Relaxed structures: Ta3W3Mo2

One point defect at a time was put into Ta3W3Mo2: Mo vacancy (next to 2 Mo, 4 Ta and 2 W); Ta vacancy (next to 2 Mo, 2 Ta and 4 W); Mo-on-Ta antisite (next to 2 Mo, 2 Ta and 4 W). The perfect cell has 32 atoms. Its lattice was held, and the atoms relaxed.

A neutral Mo vacancy (next to 2 Mo, 4 Ta and 2 W) in Ta3W3Mo2 (Amm2), 32-atom cell, relaxed in r2SCAN:
{"group": "Amm2", "cell": {"a": 9.081, "b": 9.051, "c": 12.818}, "sites": [["Mo", "2a", 0, 0, 0.7503], ["Mo", "2b", 0.5, 0, 0.0004], ["Mo", "2b", 0.5, 0, 0.4991], ["Mo", "4d", 0, 0.2472, 0.128], ["Mo", "4e", 0.5, 0.2488, 0.3764], ["Ta", "2a", 0, 0, 0.0005], ["Ta", "2a", 0, 0, 0.5019], ["Ta", "2b", 0.5, 0, 0.2507], ["Ta", "2b", 0.5, 0, 0.7503], ["Ta", "4c", 0.2425, 0, 0.372], ["Ta", "4c", 0.2465, 0, 0.1276], ["Ta", "4c", 0.249, 0, 0.876], ["Ta", "4c", 0.2509, 0, 0.6242], ["W", "4d", 0, 0.2482, 0.3724], ["W", "4e", 0.5, 0.2489, 0.1227], ["W", "8f", 0.2468, 0.2499, 0.4998], ["W", "8f", 0.2514, 0.2486, 0.7498]]}

A neutral Mo vacancy (next to 2 Mo, 4 Ta and 2 W) in Ta3W3Mo2 (Amm2), 32-atom cell, relaxed in PBEsol:
{"group": "Amm2", "cell": {"a": 9.021, "b": 9.01, "c": 12.738}, "sites": [["Mo", "2a", 0, 0, 0.7503], ["Mo", "2b", 0.5, 0, 0.0005], ["Mo", "2b", 0.5, 0, 0.4989], ["Mo", "4d", 0, 0.2473, 0.1277], ["Mo", "4e", 0.5, 0.2489, 0.3764], ["Ta", "2a", 0, 0, 0.0005], ["Ta", "2a", 0, 0, 0.502], ["Ta", "2b", 0.5, 0, 0.2507], ["Ta", "2b", 0.5, 0, 0.7504], ["Ta", "4c", 0.2429, 0, 0.3721], ["Ta", "4c", 0.2464, 0, 0.1276], ["Ta", "4c", 0.2492, 0, 0.8759], ["Ta", "4c", 0.2509, 0, 0.6242], ["W", "4d", 0, 0.2482, 0.3725], ["W", "4e", 0.5, 0.249, 0.1228], ["W", "8f", 0.2471, 0.2499, 0.4998], ["W", "8f", 0.2512, 0.2486, 0.7498]]}

A neutral Ta vacancy (next to 2 Mo, 2 Ta and 4 W) in Ta3W3Mo2 (Amm2), 32-atom cell, relaxed in r2SCAN:
31
Lattice="-4.5257 0 6.4088 -4.5257 0 -6.4088 0 -9.081 0" pbc="T T T"
Mo -4.526 -4.537 -6.382
Ta -4.526 -0.007 -6.397
Ta -4.526 -6.795 -4.803
Ta -4.526 -2.268 -4.808
W -6.777 -6.786 -3.208
W -2.274 -6.786 -3.208
W -6.746 -2.289 -3.177
W -2.306 -2.289 -3.177
Mo -4.526 -0.041 -3.185
Ta -4.526 -4.45 -3.117
Ta -4.526 -6.819 -1.601
Mo -6.793 -4.534 -1.569
Mo -2.258 -4.534 -1.569
W -6.795 -0.004 -1.642
W -2.256 -0.004 -1.642
Ta -4.526 -0.091 -0.074
W -6.777 -6.836 0.002
W -2.274 -6.836 0.002
Mo -4.526 -4.505 -0.014
W -6.745 -2.25 -0.033
W -2.306 -2.25 -0.033
Ta -4.526 -6.81 1.601
W -6.794 -4.523 1.599
W -2.257 -4.523 1.599
Ta -4.526 -2.292 1.605
Mo -6.784 -0.016 1.598
Mo -2.268 -0.016 1.598
Ta -4.526 -4.532 3.209
Mo -4.526 -0.003 3.178
Ta -4.526 -6.818 4.808
Ta -4.526 -2.261 4.808

A neutral Ta vacancy (next to 2 Mo, 2 Ta and 4 W) in Ta3W3Mo2 (Amm2), 32-atom cell, relaxed in PBEsol:
31
Lattice="-4.5051 0 6.369 -4.5051 0 -6.369 0 -9.0214 0" pbc="T T T"
Ta -4.505 -0.006 -6.358
Mo -4.505 -4.508 -6.344
Ta -4.505 -6.753 -4.77
Ta -4.505 -2.251 -4.776
W -6.748 -6.745 -3.189
W -2.263 -6.745 -3.189
W -6.718 -2.271 -3.16
W -2.292 -2.271 -3.16
Mo -4.505 -0.036 -3.167
Ta -4.505 -4.423 -3.099
Ta -4.505 -6.773 -1.592
Mo -6.762 -4.505 -1.562
Mo -2.249 -4.505 -1.562
W -6.763 -0.005 -1.629
W -2.247 -0.005 -1.629
Ta -4.505 -0.089 -0.071
W -6.747 -6.787 0.002
W -2.263 -6.787 0.002
Mo -4.505 -4.479 -0.014
W -6.718 -2.239 -0.03
W -2.292 -2.239 -0.03
Ta -4.505 -6.766 1.588
W -6.764 -4.492 1.588
W -2.246 -4.492 1.588
Ta -4.505 -2.276 1.592
Mo -6.752 -0.018 1.589
Mo -2.258 -0.018 1.589
Ta -4.505 -4.504 3.19
Mo -4.505 -0.002 3.159
Ta -4.505 -6.772 4.778
Ta -4.505 -2.248 4.778

A neutral Mo-on-Ta antisite (next to 2 Mo, 2 Ta and 4 W) in Ta3W3Mo2 (Amm2), 32-atom cell, relaxed in r2SCAN:
32
Lattice="-4.5257 0 6.4088 -4.5257 0 -6.4088 0 -9.081 0" pbc="T T T"
Mo -4.526 -4.537 -6.402
Ta -4.526 -0.003 -6.401
Ta -4.526 -6.799 -4.804
Ta -4.526 -2.277 -4.811
W -6.785 -6.791 -3.206
W -2.267 -6.791 -3.206
Ta -4.526 -4.513 -3.175
W -6.77 -2.286 -3.197
W -2.281 -2.286 -3.197
Mo -4.526 -0.014 -3.198
W -6.79 -9.08 -1.627
W -2.261 -9.08 -1.627
Ta -4.526 -6.819 -1.601
Mo -6.789 -4.54 -1.584
Mo -2.262 -4.54 -1.584
Mo -4.526 -2.264 -1.601
W -6.784 -6.83 -0.001
W -2.267 -6.83 -0.001
Mo -4.526 -4.527 -0.006
W -6.77 -2.255 -0.011
W -2.282 -2.255 -0.011
Ta -4.526 -0.027 -0.014
Ta -4.526 -6.807 1.602
W -6.788 -4.537 1.586
W -2.263 -4.537 1.586
Ta -4.526 -2.279 1.609
Mo -6.789 -0.004 1.611
Mo -2.263 -0.004 1.611
Ta -4.526 -4.537 3.212
Mo -4.526 -0.003 3.197
Ta -4.526 -6.818 4.808
Ta -4.526 -2.262 4.808

A neutral Mo-on-Ta antisite (next to 2 Mo, 2 Ta and 4 W) in Ta3W3Mo2 (Amm2), 32-atom cell, relaxed in PBEsol:
32
Lattice="-4.5051 0 6.369 -4.5051 0 -6.369 0 -9.0214 0" pbc="T T T"
Mo -4.505 -4.507 -6.363
Ta -4.505 -0.003 -6.361
Ta -4.505 -6.755 -4.774
Ta -4.505 -2.261 -4.78
W -6.754 -6.75 -3.186
W -2.256 -6.75 -3.186
Ta -4.505 -4.486 -3.157
W -6.74 -2.268 -3.177
W -2.27 -2.268 -3.177
Mo -4.505 -0.014 -3.179
Ta -4.505 -6.773 -1.591
Mo -6.757 -4.509 -1.575
Mo -2.253 -4.509 -1.575
Mo -4.505 -2.25 -1.591
W -6.758 0 -1.615
W -2.252 0 -1.615
W -6.754 -6.782 -0.001
W -2.256 -6.782 -0.001
Mo -4.505 -4.497 -0.006
W -6.74 -2.243 -0.011
W -2.27 -2.243 -0.011
Ta -4.505 -0.025 -0.012
Ta -4.505 -6.763 1.591
W -6.758 -4.507 1.577
W -2.253 -4.507 1.577
Ta -4.505 -2.263 1.597
Mo -6.758 -0.004 1.601
Mo -2.253 -0.004 1.601
Ta -4.505 -4.508 3.192
Mo -4.505 -0.003 3.178
Ta -4.505 -6.772 4.778
Ta -4.505 -2.249 4.778
